Relaxed structures from a DFT study of interstitial B in AlAs (F-43m)

They can include metastable forms and reference structures, such as a clean host or a free molecule. Learned potentials proposed many of the starting structures, and made any amorphous part.

A periodic cell (Al27As27B, atomic moments summing to 0.5 μB), relaxed in r2SCAN:
55
Lattice="-8.5181 0 8.5181 0 8.5181 8.5181 -8.5181 8.5181 0" pbc="T T T"
Al -8.519 5.717 2.84
As -4.249 4.209 4.232
As -9.916 9.926 4.239
As -7.054 7.093 4.265
Al -11.286 5.847 5.61
Al -5.687 0.021 5.669
Al -5.688 5.582 5.652
Al -2.857 8.45 5.698
Al -8.443 8.516 5.676
Al -11.346 11.322 5.672
Al -8.469 14.143 5.672
Al -5.398 11.295 5.943
As -7.119 4.23 7.103
As -4.224 6.915 7.07
As -9.876 7.162 7.114
As -12.776 9.934 7.098
As -9.904 12.723 7.094
As -7.086 9.922 7.279
B -4.953 10.06 7.759
Al -3.088 11.306 8.255
Al -8.583 5.604 8.526
Al -14.209 5.791 8.53
Al -5.675 8.177 8.528
Al -11.348 8.536 8.526
Al -14.203 11.337 8.524
Al -11.324 14.096 8.532
Al -8.541 11.375 8.612
As -10.041 4.152 9.855
As -15.623 9.934 9.945
As -4.424 9.955 9.91
As -7.096 12.839 9.933
As -9.945 15.614 9.895
As -7.157 6.97 10.014
As -12.758 7.135 9.965
As -9.948 9.937 9.985
As -12.779 12.743 9.961
Al -11.346 5.63 11.315
Al -2.836 8.523 11.282
Al -8.51 2.88 11.353
Al -14.176 8.549 11.372
Al -8.542 8.481 11.388
Al -11.36 11.348 11.401
Al -5.768 11.386 11.382
Al -14.198 14.108 11.437
As -12.793 15.682 12.715
As -9.934 7.024 12.78
As -12.742 9.915 12.815
As -7.141 9.944 12.787
As -9.934 12.817 12.774
As -15.527 12.652 12.899
Al -8.558 11.355 14.202
As -9.978 9.921 15.58
As -12.724 13.096 15.575
As -15.644 15.657 15.599
Al -8.536 8.553 17.016

A periodic cell (Al64As64B, atomic moments summing to 0.5 μB), relaxed in r2SCAN:
129
Lattice="-11.3574 0 11.3574 0 11.3574 11.3574 -11.3574 11.3574 0" pbc="T T T"
Al -8.517 5.683 2.842
Al -2.836 5.652 2.829
Al -11.348 8.527 2.828
Al -11.349 14.179 2.832
As -4.247 4.199 4.229
As -12.763 12.74 4.244
As -7.061 7.075 4.267
As -9.897 9.928 4.286
Al -5.68 5.575 5.648
Al -11.328 5.715 5.679
Al -8.458 8.479 5.69
Al -2.863 8.49 5.7
Al -11.342 11.34 5.689
Al -14.186 14.152 5.668
Al -11.345 17.008 5.676
Al -5.414 11.301 5.922
As -7.112 4.225 7.106
As -4.219 6.921 7.059
As -9.907 7.115 7.115
As -12.771 9.928 7.101
As -15.616 12.756 7.098
As -9.923 12.764 7.104
As -12.747 15.557 7.086
As -7.099 9.946 7.244
B -4.951 10.075 7.76
Al -3.072 11.309 8.268
Al -8.557 5.617 8.521
Al -14.193 5.692 8.521
Al -5.675 8.199 8.513
Al -17.039 8.52 8.52
Al -11.353 8.517 8.529
Al -14.193 11.344 8.525
Al -17.042 14.164 8.524
Al -11.342 14.168 8.529
Al -14.166 16.932 8.52
Al -8.558 11.393 8.601
As -9.969 4.208 9.946
As -12.769 7.101 9.949
As -15.614 9.932 9.945
As -4.4 9.959 9.922
As -18.464 12.758 9.945
As -7.1 12.834 9.935
As -9.945 15.63 9.93
As -12.787 18.433 9.9
As -7.156 7.004 9.997
As -9.956 9.934 9.974
As -12.778 12.764 9.952
As -15.625 15.582 9.952
Al -2.853 8.483 11.294
Al -17.03 5.701 11.37
Al -11.364 5.654 11.362
Al -19.878 8.533 11.358
Al -14.192 8.517 11.368
Al -8.544 8.507 11.385
Al -17.035 11.346 11.369
Al -11.369 11.354 11.389
Al -5.759 11.396 11.39
Al -19.89 14.165 11.374
Al -14.2 14.177 11.377
Al -8.527 14.23 11.364
Al -17.039 16.974 11.397
Al -11.361 17.041 11.355
As -15.634 18.475 12.745
As -12.806 21.287 12.733
As -12.785 4.225 12.764
As -15.61 7.107 12.795
As -9.951 7.073 12.792
As -18.455 9.935 12.79
As -12.776 9.929 12.799
As -7.132 9.937 12.791
As -21.302 12.737 12.787
As -15.618 12.764 12.794
As -9.938 12.796 12.775
As -4.265 12.764 12.76
As -18.461 15.564 12.811
As -12.782 15.627 12.769
As -7.093 15.63 12.783
As -9.934 18.46 12.771
Al -17.025 8.53 14.207
Al -11.376 8.486 14.217
Al -5.69 8.519 14.192
Al -2.851 11.341 14.181
Al -19.826 11.374 14.244
Al -14.192 11.355 14.21
Al -8.547 11.357 14.205
Al -11.356 14.213 14.195
Al -5.69 14.17 14.18
Al -19.878 17.01 14.206
Al -14.196 17.073 14.166
Al -17.045 14.142 14.254
As -12.789 7.057 15.631
As -15.593 9.922 15.626
As -9.959 9.933 15.614
As -12.776 12.803 15.614
As -7.111 12.765 15.616
As -21.279 15.579 15.626
As -9.932 15.628 15.621
As -15.627 15.675 15.565
As -18.467 18.459 15.608
As -12.768 18.473 15.606
As -15.62 21.285 15.61
As -18.355 12.678 15.731
Al -8.529 8.52 17.03
Al -11.373 11.358 17.031
Al -19.829 14.148 17.024
Al -8.536 14.179 17.038
Al -14.124 14.358 16.966
Al -17.04 17.048 17.032
Al -14.197 19.872 17.036
Al -17.042 22.702 17.033
As -12.793 9.925 18.431
As -15.563 13.08 18.41
As -18.488 15.649 18.444
As -21.313 18.467 18.449
As -9.955 12.767 18.455
As -12.726 15.676 18.467
As -15.619 18.46 18.457
As -18.464 21.291 18.453
Al -11.372 8.532 19.862
Al -8.531 11.348 19.873
Al -11.41 14.146 19.886
Al -17.046 14.3 19.886
Al -19.89 17.06 19.87
As -12.884 12.687 21.2
As -15.605 15.649 21.326
As -18.462 18.467 21.301
As -21.311 21.293 21.292
Al -11.401 11.378 22.667
Al -14.183 14.153 22.671

A periodic cell (Al27As27B, charge +2, atomic moments summing to 0.5 μB), relaxed in r2SCAN:
55
Lattice="-8.5181 0 8.5181 0 8.5181 8.5181 -8.5181 8.5181 0" pbc="T T T"
Al -0.042 0.036 0.045
Al -5.737 5.734 0.04
Al -2.752 0.035 2.756
Al -5.664 2.846 2.845
Al -8.486 5.663 2.838
Al -5.679 8.482 2.844
Al -2.85 5.678 2.854
As -4.25 4.249 4.255
As -7.086 7.073 4.262
As -9.911 9.936 4.273
Al -5.731 0.034 5.735
Al -8.484 2.827 5.671
Al -2.839 2.843 5.666
Al -11.208 5.666 5.674
Al -5.667 5.658 5.672
Al -0.037 5.734 5.739
Al -8.5 8.482 5.667
Al -2.84 8.483 5.681
Al -5.689 11.177 5.693
As -7.084 4.245 7.088
As -9.922 7.117 7.132
As -4.256 7.074 7.09
As -12.751 9.929 7.084
As -7.135 9.892 7.14
As -9.93 12.753 7.088
Al -11.296 2.796 8.52
Al -5.666 2.826 8.485
Al -8.489 5.662 8.496
Al -2.832 5.662 8.488
Al -11.365 8.529 8.537
Al -5.661 8.483 8.504
Al -8.531 11.359 8.535
As -9.931 4.29 9.934
As -12.765 7.091 9.94
As -7.127 7.121 9.928
As -15.576 9.931 9.937
As -9.945 9.941 9.946
As -4.273 9.939 9.916
As -12.748 12.742 9.901
As -7.086 12.755 9.935
As -9.93 15.57 9.933
Al -5.667 5.67 11.213
Al -8.519 2.79 11.295
Al -8.535 8.533 11.369
Al -11.36 11.347 11.362
As -9.935 7.092 12.767
As -12.758 9.894 12.76
As -7.082 9.931 12.757
As -9.9 12.742 12.752
As -15.512 12.841 12.893
As -12.836 15.537 12.851
B -13.858 13.925 13.842
As -12.889 12.845 15.513
As -9.937 9.934 15.58
As -15.656 15.659 15.657

A periodic cell (Al27As27B, charge +1), relaxed in r2SCAN:
55
Lattice="-8.5181 0 8.5181 0 8.5181 8.5181 -8.5181 8.5181 0" pbc="T T T"
Al -5.662 8.506 2.847
As -4.258 4.255 4.216
As -7.069 7.06 4.241
As -9.862 9.905 4.177
Al -2.657 2.941 5.491
Al -8.471 8.489 5.65
Al -5.647 5.663 5.677
As -12.186 9.385 6.449
As -7.09 4.255 7.073
As -9.859 7.016 7.066
As -4.245 7.092 7.085
As -7.08 9.92 7.074
As -9.911 12.777 7.096
B -13.199 10.318 7.661
Al -8.486 5.638 8.511
Al -2.836 5.675 8.496
Al -5.666 8.503 8.497
Al -8.483 11.335 8.487
Al -11.215 8.382 8.574
Al -5.883 2.998 8.78
As -9.93 4.249 9.916
As -12.784 7.094 9.912
As -7.085 7.085 9.913
As -9.919 9.942 9.914
As -4.235 9.916 9.907
As -7.074 12.763 9.909
As -9.908 15.586 9.907
As -15.669 9.892 10
As -12.734 12.812 9.976
Al -8.506 2.845 11.34
Al -11.337 5.678 11.328
Al -5.69 5.652 11.334
Al -8.508 8.491 11.33
Al -2.813 8.489 11.302
Al -5.651 11.329 11.309
Al -8.494 14.171 11.335
Al -11.345 11.336 11.357
As -7.084 9.935 12.74
As -12.745 15.531 12.69
As -9.93 7.096 12.759
As -12.761 9.927 12.765
As -9.901 12.747 12.757
As -15.606 12.766 12.769
Al -5.768 8.351 14.021
Al -8.505 5.675 14.171
Al -11.347 8.505 14.183
Al -14.183 11.339 14.177
Al -8.501 11.328 14.193
Al -11.332 14.143 14.171
As -9.926 9.924 15.598
As -12.757 12.754 15.592
As -15.605 15.607 15.615
Al -8.518 8.516 17.019
Al -11.339 11.339 17.015
Al -14.17 14.165 17.001

A periodic cell (Al27As27B, charge +3), relaxed in HSE06:
55
Lattice="-8.5181 0 8.5181 0 8.5181 8.5181 -8.5181 8.5181 0" pbc="T T T"
Al -8.551 8.528 0.071
Al -2.944 5.618 2.711
Al -0.044 2.818 2.783
Al -5.739 8.518 2.779
As -4.295 4.261 4.239
As -7.142 7.11 4.184
As -9.97 9.938 4.192
Al -0.029 5.576 5.549
Al -2.847 2.825 5.613
Al -5.732 5.713 5.608
Al -8.558 8.518 5.599
As -7.128 4.295 7.042
As -9.979 7.113 7.011
As -4.316 7.118 7.042
As -7.145 9.946 7.001
As -12.796 9.956 7.045
As -9.964 12.771 7.04
Al -5.706 2.865 8.437
Al -2.883 5.683 8.423
Al -8.571 5.747 8.46
Al -11.329 8.522 8.465
Al -5.777 8.555 8.464
Al -8.538 11.296 8.469
Al -2.952 11.443 8.529
Al -5.622 14.113 8.539
As -9.942 4.272 9.874
As -12.805 7.148 9.869
As -4.296 9.921 9.876
As -15.626 9.975 9.873
As -12.824 12.812 9.852
As -7.168 12.779 9.872
As -9.996 15.602 9.867
As -7.285 7.263 9.976
As -9.823 9.799 10.004
B -8.569 8.5 11.173
Al -11.363 11.336 11.237
Al -5.66 11.417 11.234
Al -5.766 5.735 11.255
Al -2.851 8.526 11.297
Al -8.554 14.224 11.295
As -9.849 7.245 12.501
As -7.288 9.804 12.503
As -12.836 9.99 12.648
As -15.629 12.766 12.665
As -10.02 12.81 12.655
As -12.798 15.6 12.666
Al -11.515 8.547 14.061
Al -5.599 8.524 14.074
Al -14.251 11.349 14.118
Al -8.57 11.493 14.067
Al -11.385 14.222 14.121
Al -8.544 8.531 14.169
As -9.982 9.957 15.534
As -12.813 12.78 15.504
As -15.636 15.61 15.547

A periodic cell (Al27As27B, charge +2, net moment 1 μB), relaxed in HSE06:
55
Lattice="-8.5181 0 8.5181 0 8.5181 8.5181 -8.5181 8.5181 0" pbc="T T T"
Al -8.526 5.69 2.835
As -7.087 7.105 4.228
As -9.905 9.891 4.215
As -4.149 4.371 4.38
B -2.115 4.986 4.959
Al -11.338 11.19 5.648
Al -5.714 5.763 5.739
Al -8.511 8.485 5.662
Al -2.899 8.566 5.721
As -7.095 9.944 7.044
As -10.077 12.891 6.985
As -7.088 4.247 7.063
As -9.935 7.088 7.071
As -4.311 7.18 7.14
As -12.8 9.918 7.101
Al -8.516 0.018 8.511
Al -5.686 2.846 8.508
Al -8.508 5.67 8.461
Al -11.34 8.498 8.479
Al -8.452 11.32 8.495
Al -2.919 5.763 8.551
Al -5.728 8.569 8.558
As -9.899 4.227 9.866
As -12.793 7.12 9.906
As -7.098 7.058 9.925
As -9.946 9.943 9.905
As -4.215 9.943 9.923
As -15.617 9.953 9.923
As -12.764 12.761 9.918
As -7.088 12.819 9.916
As -9.919 15.623 9.914
Al -11.326 5.659 11.179
Al -8.524 2.84 11.344
Al -14.205 8.536 11.339
Al -8.457 8.523 11.284
Al -5.664 11.321 11.281
Al -11.341 11.37 11.348
Al -14.155 14.189 11.337
Al -11.351 17.002 11.34
As -12.766 9.94 12.735
As -15.559 12.738 12.72
As -10.026 7.019 12.85
As -7.078 9.944 12.768
As -9.926 12.782 12.753
As -12.763 15.608 12.761
Al -16.881 14.165 14.14
Al -14.155 11.351 14.175
Al -8.521 11.368 14.166
Al -11.344 14.188 14.169
Al -14.18 17.011 14.166
As -9.914 9.937 15.587
As -12.758 12.778 15.586
As -15.614 15.632 15.611
Al -11.346 11.35 16.982
Al -14.17 14.189 16.988

A periodic cell (Al27As27B, charge +1), relaxed in HSE06:
55
Lattice="-8.5181 0 8.5181 0 8.5181 8.5181 -8.5181 8.5181 0" pbc="T T T"
Al -2.827 2.835 0.025
Al -5.673 5.674 0.018
Al -2.846 0.017 2.839
Al -5.667 2.853 2.849
Al -8.502 5.675 2.846
Al -0.101 3.026 3.013
Al -5.538 8.452 2.98
As -4.253 4.277 4.267
As -7.108 7.125 4.268
As -9.932 9.937 4.27
Al -5.682 0.017 5.672
Al -8.494 2.834 5.692
Al -2.837 2.846 5.679
Al -11.332 5.7 5.703
Al -5.668 5.703 5.676
Al -0.012 5.706 5.709
Al -8.499 8.548 5.71
Al -2.793 8.514 5.723
Al -5.654 11.379 5.733
As -7.102 4.298 7.099
As -9.92 7.129 7.118
As -4.25 7.113 7.104
As -12.767 9.938 7.101
As -7.083 9.959 7.121
As -9.935 12.782 7.1
Al -5.502 3.029 8.415
Al -0.14 8.287 8.385
Al -8.496 5.721 8.539
Al -2.809 5.705 8.505
Al -11.329 8.55 8.538
Al -5.663 8.53 8.527
Al -8.509 11.376 8.527
B -15.987 9.406 9.574
As -9.936 4.299 9.933
As -12.768 7.123 9.928
As -4.254 9.954 9.948
As -7.088 12.786 9.95
As -7.082 7.129 9.956
As -9.915 9.959 9.954
As -12.687 12.864 9.971
As -9.977 15.579 9.982
As -15.005 10.625 10.542
Al -11.361 5.7 11.368
Al -5.66 5.727 11.378
Al -8.509 8.531 11.376
Al -11.305 11.378 11.383
As -9.932 7.11 12.784
As -7.087 9.957 12.78
As -9.904 12.8 12.814
As -12.751 15.642 12.805
As -12.692 9.969 12.865
As -15.584 12.862 12.868
As -9.923 9.958 15.633
As -15.573 15.582 15.582
As -12.739 12.802 15.65

A periodic cell (Al27As27B, net moment 1 μB), relaxed in HSE06:
55
Lattice="-8.5181 0 8.5181 0 8.5181 8.5181 -8.5181 8.5181 0" pbc="T T T"
Al -2.827 0.019 2.838
Al -2.82 5.583 2.858
As -7.05 7.064 4.224
As -9.893 9.934 4.245
As -4.272 4.227 4.287
Al -8.463 8.485 5.629
Al -11.267 11.386 5.646
Al -8.502 2.906 5.686
Al -5.701 5.64 5.717
Al -14.201 8.526 5.743
As -9.842 6.989 7.021
As -4.275 7.144 7.054
As -12.603 9.933 7.106
As -7.087 9.943 7.057
As -9.948 12.853 7.096
As -6.957 4.133 7.191
Al -8.493 11.402 8.423
Al -8.5 0.044 8.524
Al -8.428 5.597 8.493
Al -2.823 5.81 8.504
Al -11.344 8.186 8.485
Al -5.681 8.539 8.507
Al -5.703 14.099 8.494
Al -13.934 11.299 8.784
B -12.156 10.006 9.318
As -9.973 9.968 9.766
As -9.9 4.24 9.919
As -7.165 7.169 9.912
As -4.252 9.946 9.93
As -7.127 12.744 9.95
As -12.802 6.921 9.953
As -15.588 9.938 9.961
As -12.806 13.088 9.985
As -9.891 15.66 9.954
Al -11.577 11.342 11.149
Al -14.136 8.501 11.3
Al -5.737 5.86 11.419
Al -8.597 8.533 11.351
Al -5.684 11.333 11.361
Al -17.001 11.359 11.355
Al -8.541 14.17 11.383
As -12.795 9.947 12.747
As -9.998 12.679 12.673
As -9.979 7.1 12.765
As -7.123 9.939 12.793
As -15.609 12.824 12.766
As -12.749 15.686 12.841
Al -11.328 14.131 14.126
Al -8.511 5.717 14.184
Al -11.363 8.565 14.179
Al -14.194 11.365 14.163
As -9.913 9.958 15.593
As -12.756 12.758 15.582
As -15.611 15.616 15.652
Al -11.34 11.349 17.021

A periodic cell (Al27As27B, charge -1), relaxed in HSE06:
55
Lattice="-8.5181 0 8.5181 0 8.5181 8.5181 -8.5181 8.5181 0" pbc="T T T"
B -7.221 7.835 0.748
Al -8.093 6.413 2.118
Al -5.801 8.283 2.499
Al -5.736 2.912 2.864
Al -8.576 11.313 2.867
As -7.135 7.146 4.234
As -4.251 4.298 4.263
As -10.011 9.933 4.287
Al -5.754 5.694 5.62
Al -2.957 8.537 5.605
Al -2.823 2.913 5.714
Al -8.533 8.519 5.665
Al -14.157 8.592 5.746
As -7.144 4.256 7.041
As -9.937 7.071 7.05
As -4.354 7.111 7.062
As -12.706 9.982 7.143
As -7.14 9.962 7.085
As -9.944 12.863 7.164
Al -5.717 2.853 8.461
Al -13.966 5.584 8.483
Al -3.039 5.633 8.516
Al -8.524 5.672 8.498
Al -11.253 8.518 8.516
Al -5.74 8.53 8.516
Al -2.854 11.32 8.518
Al -8.507 11.403 8.539
Al -0.572 8.483 8.739
As -15.704 9.971 9.813
As -9.919 4.223 9.929
As -12.554 7.011 9.902
As -7.134 7.099 9.949
As -7.043 12.849 9.866
As -9.912 9.982 9.965
As -4.355 9.988 9.95
As -12.872 12.708 9.977
As -10.408 15.539 10.128
Al -11.236 5.659 11.413
Al -5.737 5.662 11.379
Al -8.507 8.548 11.389
Al -11.361 11.358 11.446
Al -3.089 8.569 11.495
As -12.909 9.82 12.586
As -9.852 12.873 12.599
As -7.102 9.975 12.826
As -15.672 12.781 12.834
As -9.884 7.125 12.862
As -12.887 15.571 12.885
Al -14.187 11.266 14.111
Al -8.638 11.419 14.119
Al -11.291 14.092 14.109
Al -16.966 14.303 14.361
As -12.712 12.662 15.511
As -10.011 9.924 15.561
As -15.37 15.689 15.807

A periodic cell (Al27As27B, charge +3), relaxed in DD-RSH-CAM:
55
Lattice="-8.5181 0 8.5181 0 8.5181 8.5181 -8.5181 8.5181 0" pbc="T T T"
Al -8.551 8.528 0.068
Al -2.944 5.618 2.712
Al -0.044 2.818 2.783
Al -5.739 8.518 2.779
As -4.296 4.261 4.241
As -7.142 7.11 4.184
As -9.97 9.938 4.191
Al -0.03 5.579 5.549
Al -2.846 2.825 5.613
Al -5.731 5.713 5.609
Al -8.558 8.517 5.599
As -7.128 4.295 7.043
As -9.98 7.113 7.011
As -4.315 7.118 7.042
As -7.145 9.946 7.001
As -12.796 9.956 7.045
As -9.964 12.772 7.04
Al -5.706 2.865 8.437
Al -2.883 5.683 8.423
Al -8.57 5.747 8.46
Al -11.329 8.523 8.465
Al -5.777 8.554 8.464
Al -8.539 11.296 8.469
Al -2.952 11.443 8.53
Al -5.621 14.113 8.54
As -9.941 4.272 9.874
As -12.804 7.149 9.87
As -4.296 9.92 9.877
As -15.625 9.975 9.873
As -12.824 12.813 9.852
As -7.168 12.778 9.872
As -9.996 15.602 9.866
As -7.284 7.263 9.975
As -9.823 9.8 10.004
B -8.569 8.499 11.171
Al -11.363 11.335 11.236
Al -5.661 11.417 11.236
Al -5.767 5.735 11.255
Al -2.852 8.525 11.297
Al -8.554 14.223 11.295
As -9.85 7.245 12.499
As -7.288 9.805 12.501
As -12.835 9.99 12.647
As -15.629 12.767 12.666
As -10.021 12.809 12.655
As -12.799 15.6 12.666
Al -11.512 8.546 14.061
Al -5.602 8.525 14.074
Al -14.251 11.348 14.117
Al -8.57 11.49 14.067
Al -11.385 14.222 14.12
Al -8.545 8.531 14.169
As -9.984 9.959 15.536
As -12.813 12.78 15.503
As -15.634 15.609 15.549

A periodic cell (Al27As27B, charge +2, net moment 1 μB), relaxed in DD-RSH-CAM:
55
Lattice="-8.5181 0 8.5181 0 8.5181 8.5181 -8.5181 8.5181 0" pbc="T T T"
Al -8.526 5.689 2.835
As -7.087 7.105 4.227
As -9.905 9.892 4.215
As -4.147 4.37 4.38
B -2.106 4.976 4.95
Al -5.713 5.762 5.738
Al -8.511 8.485 5.662
Al -2.897 8.564 5.719
Al -11.341 11.188 5.65
As -7.096 9.945 7.044
As -10.077 12.89 6.984
As -7.089 4.247 7.063
As -9.935 7.088 7.07
As -4.312 7.18 7.141
As -12.802 9.916 7.104
Al -8.516 0.019 8.511
Al -5.686 2.847 8.508
Al -8.508 5.67 8.462
Al -11.34 8.498 8.479
Al -8.454 11.322 8.495
Al -2.918 5.762 8.55
Al -5.73 8.569 8.559
As -9.899 4.227 9.867
As -12.795 7.123 9.905
As -7.1 7.059 9.927
As -9.946 9.944 9.905
As -4.215 9.944 9.925
As -15.617 9.954 9.923
As -12.764 12.761 9.919
As -7.087 12.82 9.916
As -9.918 15.623 9.914
Al -11.328 5.661 11.177
Al -8.524 2.84 11.344
Al -14.206 8.537 11.339
Al -8.459 8.524 11.287
Al -5.664 11.323 11.283
Al -11.341 11.369 11.348
Al -14.155 14.189 11.337
Al -11.351 17.003 11.34
As -12.765 9.94 12.735
As -15.56 12.737 12.72
As -10.023 7.017 12.848
As -7.078 9.945 12.768
As -9.926 12.782 12.753
As -12.763 15.608 12.761
Al -16.879 14.167 14.142
Al -14.155 11.35 14.175
Al -8.521 11.367 14.165
Al -11.343 14.188 14.168
Al -14.18 17.011 14.166
As -9.914 9.938 15.586
As -12.758 12.778 15.586
As -15.612 15.634 15.613
Al -11.346 11.35 16.982
Al -14.17 14.188 16.988

A periodic cell (Al27As27B, charge +1), relaxed in DD-RSH-CAM:
55
Lattice="-8.5181 0 8.5181 0 8.5181 8.5181 -8.5181 8.5181 0" pbc="T T T"
Al -2.827 2.835 0.025
Al -5.673 5.674 0.018
Al -2.846 0.017 2.84
Al -5.667 2.853 2.849
Al -8.501 5.674 2.846
Al -0.099 3.025 3.011
Al -5.538 8.454 2.98
As -4.253 4.277 4.267
As -7.109 7.126 4.267
As -9.931 9.937 4.269
Al -5.681 0.018 5.671
Al -8.494 2.834 5.691
Al -2.837 2.844 5.679
Al -11.332 5.7 5.703
Al -5.669 5.702 5.675
Al -0.012 5.706 5.71
Al -8.499 8.548 5.71
Al -2.792 8.514 5.724
Al -5.654 11.378 5.733
As -7.102 4.299 7.098
As -9.921 7.129 7.118
As -4.251 7.113 7.104
As -12.767 9.937 7.101
As -7.083 9.96 7.121
As -9.935 12.781 7.099
Al -5.503 3.028 8.416
Al -0.141 8.286 8.384
Al -8.496 5.721 8.539
Al -2.809 5.705 8.505
Al -11.329 8.55 8.538
Al -5.663 8.53 8.527
Al -8.509 11.376 8.527
B -15.989 9.405 9.572
As -9.936 4.299 9.933
As -12.769 7.124 9.928
As -4.255 9.954 9.948
As -7.088 12.786 9.95
As -7.082 7.129 9.956
As -9.915 9.959 9.954
As -12.686 12.864 9.972
As -9.977 15.579 9.984
As -15.005 10.626 10.543
Al -11.362 5.7 11.367
Al -5.66 5.727 11.377
Al -8.509 8.531 11.375
Al -11.305 11.377 11.383
As -9.932 7.11 12.784
As -7.087 9.957 12.78
As -9.904 12.8 12.814
As -12.751 15.642 12.805
As -12.69 9.969 12.867
As -15.584 12.862 12.868
As -9.922 9.959 15.633
As -15.572 15.582 15.582
As -12.739 12.802 15.65

A periodic cell (Al27As27B, net moment 1 μB), relaxed in DD-RSH-CAM:
55
Lattice="-8.5181 0 8.5181 0 8.5181 8.5181 -8.5181 8.5181 0" pbc="T T T"
Al -2.828 0.019 2.838
Al -2.82 5.584 2.858
As -7.052 7.063 4.226
As -9.892 9.935 4.244
As -4.273 4.227 4.287
Al -8.464 8.485 5.629
Al -11.268 11.385 5.646
Al -8.501 2.906 5.686
Al -5.701 5.64 5.717
Al -14.2 8.528 5.744
As -9.841 6.988 7.02
As -4.276 7.145 7.054
As -12.603 9.933 7.107
As -7.087 9.943 7.057
As -9.948 12.852 7.096
As -6.957 4.132 7.191
Al -8.492 11.401 8.425
Al -8.499 0.044 8.524
Al -8.427 5.596 8.493
Al -2.822 5.81 8.503
Al -11.343 8.186 8.485
Al -5.681 8.539 8.507
Al -5.703 14.099 8.494
Al -13.935 11.301 8.781
B -12.16 10.004 9.323
As -9.974 9.968 9.766
As -9.9 4.24 9.919
As -7.166 7.169 9.912
As -4.252 9.946 9.93
As -7.126 12.745 9.95
As -12.802 6.923 9.953
As -15.585 9.937 9.961
As -12.805 13.088 9.985
As -9.89 15.66 9.954
Al -11.574 11.344 11.15
Al -14.138 8.497 11.303
Al -8.598 8.535 11.35
Al -5.738 5.861 11.42
Al -5.684 11.333 11.362
Al -17 11.359 11.354
Al -8.541 14.169 11.382
As -12.795 9.947 12.744
As -9.998 12.678 12.673
As -9.978 7.101 12.764
As -7.124 9.939 12.793
As -15.609 12.825 12.766
As -12.749 15.686 12.842
Al -11.328 14.131 14.125
Al -8.511 5.717 14.184
Al -11.363 8.565 14.178
Al -14.194 11.365 14.162
As -9.913 9.959 15.593
As -12.756 12.759 15.581
As -15.61 15.616 15.651
Al -11.34 11.349 17.022

A periodic cell (Al27As27B, charge -1), relaxed in DD-RSH-CAM:
55
Lattice="-8.5181 0 8.5181 0 8.5181 8.5181 -8.5181 8.5181 0" pbc="T T T"
B -7.221 7.831 0.751
Al -8.096 6.411 2.121
Al -5.801 8.284 2.501
Al -5.736 2.912 2.865
Al -8.575 11.313 2.866
As -7.136 7.146 4.235
As -4.25 4.298 4.262
As -10.011 9.934 4.287
Al -5.753 5.693 5.62
Al -2.957 8.539 5.604
Al -2.822 2.913 5.714
Al -8.535 8.52 5.666
Al -14.158 8.593 5.746
As -7.145 4.255 7.041
As -9.938 7.07 7.049
As -4.354 7.111 7.061
As -12.706 9.983 7.143
As -7.14 9.963 7.086
As -9.943 12.864 7.163
Al -5.719 2.852 8.462
Al -13.965 5.582 8.481
Al -3.04 5.631 8.515
Al -8.525 5.672 8.498
Al -11.253 8.519 8.516
Al -5.74 8.529 8.516
Al -2.853 11.319 8.517
Al -8.508 11.403 8.539
Al -0.572 8.479 8.739
As -15.706 9.968 9.813
As -9.919 4.223 9.929
As -12.555 7.011 9.902
As -7.134 7.099 9.949
As -4.356 9.989 9.95
As -7.043 12.85 9.866
As -9.912 9.983 9.966
As -12.872 12.707 9.977
As -10.41 15.537 10.131
Al -11.234 5.659 11.413
Al -5.737 5.662 11.379
Al -8.508 8.547 11.389
Al -11.36 11.359 11.447
Al -3.091 8.569 11.497
As -12.909 9.821 12.583
As -9.846 12.878 12.593
As -7.103 9.976 12.826
As -15.673 12.781 12.834
As -9.884 7.126 12.863
As -12.888 15.57 12.886
Al -14.188 11.266 14.11
Al -8.639 11.421 14.117
Al -11.289 14.092 14.107
Al -16.965 14.306 14.362
As -12.71 12.661 15.509
As -10.009 9.924 15.56
As -15.371 15.691 15.808

A periodic cell (Al27As27B, charge +2, net moment 1 μB), relaxed in HSE06:
55
Lattice="-8.5181 0 8.5181 0 8.5181 8.5181 -8.5181 8.5181 0" pbc="T T T"
Al -5.682 2.852 2.831
Al -2.854 5.671 2.841
Al -5.736 8.499 2.841
Al -8.543 11.315 2.844
As -4.286 4.268 4.265
As -7.139 7.075 4.253
As -9.975 9.923 4.258
Al -8.46 8.587 5.629
Al -2.853 2.849 5.659
Al -5.696 5.689 5.671
Al -2.856 8.504 5.708
Al -8.54 14.18 5.705
As -7.057 10.002 7.031
As -7.104 4.248 7.081
As -4.277 7.083 7.108
As -12.804 9.957 7.073
As -9.969 12.764 7.104
As -9.839 7.198 7.171
Al -5.656 8.591 8.434
Al -5.721 2.811 8.52
Al -8.568 5.525 8.533
Al -2.849 5.677 8.52
Al -11.536 8.481 8.529
Al -0.025 8.502 8.525
Al -2.859 11.322 8.524
Al -8.476 11.378 8.452
Al -5.725 14.184 8.525
B -9.239 7.803 9.209
As -7.217 7.214 9.806
As -9.857 9.817 9.842
As -15.646 9.926 9.938
As -4.286 9.931 9.943
As -12.81 12.765 9.916
As -7.126 12.763 9.942
As -9.963 15.609 9.936
As -9.98 4.215 9.968
As -12.839 7.061 9.974
Al -2.852 8.51 11.336
Al -8.549 14.189 11.337
Al -11.429 11.352 11.399
Al -14.219 14.143 11.399
Al -8.542 8.499 11.521
As -9.981 7.064 12.817
As -12.785 9.891 12.76
As -7.086 9.965 12.798
As -15.666 12.774 12.764
As -9.947 12.766 12.783
As -12.805 15.64 12.778
Al -14.159 11.393 14.134
Al -8.548 11.336 14.218
Al -11.433 14.141 14.198
Al -14.236 17.019 14.222
As -9.958 9.925 15.628
As -12.796 12.768 15.649
As -15.646 15.604 15.626
